Relaxed structures: HgS

Biaxial strain was applied to HgS in the (10-10) plane. Positive strain is tensile. The atoms and the rest of the lattice relaxed, so that the only stress is the imposed one.

HgS (P3221), relaxed in r2SCAN+D4 (VASP):
{"group": "P3_221", "cell": {"a": 4.206, "c": 9.58}, "sites": [["Hg", "3a", 0, 0.27, "1/3"], ["S", "3b", 0, 0.5142, "5/6"]]}

HgS (P3221), -1.5% biaxial strain in the (10-10) plane, relaxed in r2SCAN+D3(BJ) (VASP) (doubtful: two programs disagree under rev-vdW-DF2):
{"group": "C2", "cell": {"a": 7.347, "b": 4.122, "c": 9.412, "beta": 90.79}, "sites": [["Hg", "2b", 0, 0.2822, 0.5], ["Hg", "4c", 0.1411, 0.8573, 0.834], ["S", "2a", 0, 0.5012, 0], ["S", "4c", 0.2463, 0.251, 0.6674]]}

HgS (P3221), -1.5% biaxial strain in the (10-10) plane, relaxed in rev-vdW-DF2 (Quantum ESPRESSO) (doubtful: two programs disagree under rev-vdW-DF2):
{"group": "C2", "cell": {"a": 7.41, "b": 4.157, "c": 9.425, "beta": 90.77}, "sites": [["Hg", "2b", 0, 0.282, 0.5], ["Hg", "4c", 0.1408, 0.8576, 0.8339], ["S", "2a", 0, 0.4996, 0], ["S", "4c", 0.247, 0.2516, 0.6673]]}

HgS (P3221), -3% biaxial strain in the (10-10) plane, relaxed in r2SCAN+D3(BJ) (VASP):
{"group": "C2", "cell": {"a": 7.458, "b": 4.059, "c": 9.27, "beta": 91.61}, "sites": [["Hg", "2b", 0, 0.2888, 0.5], ["Hg", "4c", 0.1443, 0.8526, 0.8347], ["S", "2a", 0, 0.493, 0], ["S", "4c", 0.2475, 0.2566, 0.668]]}

HgS (P3221), -3% biaxial strain in the (10-10) plane, relaxed in rev-vdW-DF2 (Quantum ESPRESSO):
{"group": "C2", "cell": {"a": 7.52, "b": 4.094, "c": 9.282, "beta": 91.58}, "sites": [["Hg", "2b", 0, 0.2885, 0.5], ["Hg", "4c", 0.1438, 0.8531, 0.8347], ["S", "2a", 0, 0.4914, 0], ["S", "4c", 0.2482, 0.2569, 0.6679]]}

HgS (P3221), -4.5% biaxial strain in the (10-10) plane, relaxed in r2SCAN+D3(BJ) (VASP):
{"group": "C2", "cell": {"a": 7.582, "b": 3.996, "c": 9.128, "beta": 92.47}, "sites": [["Hg", "2b", 0, 0.2943, 0.5], ["Hg", "4c", 0.1468, 0.8486, 0.8357], ["S", "2a", 0, 0.4856, 0], ["S", "4c", 0.2483, 0.2614, 0.6684]]}

HgS (P3221), -4.5% biaxial strain in the (10-10) plane, relaxed in rev-vdW-DF2 (Quantum ESPRESSO):
{"group": "C2", "cell": {"a": 7.645, "b": 4.03, "c": 9.14, "beta": 92.43}, "sites": [["Hg", "2b", 0, 0.2937, 0.5], ["Hg", "4c", 0.146, 0.8495, 0.8357], ["S", "2a", 0, 0.484, 0], ["S", "4c", 0.2489, 0.2616, 0.6683]]}

HgS (P3221), -4.5% biaxial strain in the (10-10) plane, relaxed in r2SCAN+D4 (VASP):
{"group": "C2", "cell": {"a": 7.618, "b": 4.017, "c": 9.151, "beta": 92.45}, "sites": [["Hg", "2b", 0, 0.2906, 0.5], ["Hg", "4c", 0.1447, 0.8505, 0.8356], ["S", "2a", 0, 0.4891, 0], ["S", "4c", 0.2463, 0.2597, 0.6685]]}

HgS (P3221), -4.5% biaxial strain in the (10-10) plane, other dimensions held, relaxed in r2SCAN+D3(BJ) (VASP) (doubtful: two programs disagree under rev-vdW-DF2):
{"group": "C2", "cell": {"a": 7.248, "b": 3.996, "c": 9.125, "beta": 90.0}, "sites": [["Hg", "2b", 0, 0.3102, 0.5], ["Hg", "4c", 0.1554, 0.8439, 0.8339], ["S", "2a", 0, 0.4742, 0], ["S", "4c", 0.2419, 0.7639, 0.3351]]}

HgS (P3221), -4.5% biaxial strain in the (10-10) plane, other dimensions held, relaxed in rev-vdW-DF2 (Quantum ESPRESSO) (doubtful: two programs disagree under rev-vdW-DF2):
{"group": "C2", "cell": {"a": 7.31, "b": 4.03, "c": 9.138, "beta": 90.0}, "sites": [["Hg", "2b", 0, 0.308, 0.5], ["Hg", "4c", 0.1541, 0.8452, 0.8339], ["S", "2a", 0, 0.4727, 0], ["S", "4c", 0.2413, 0.7645, 0.3352]]}
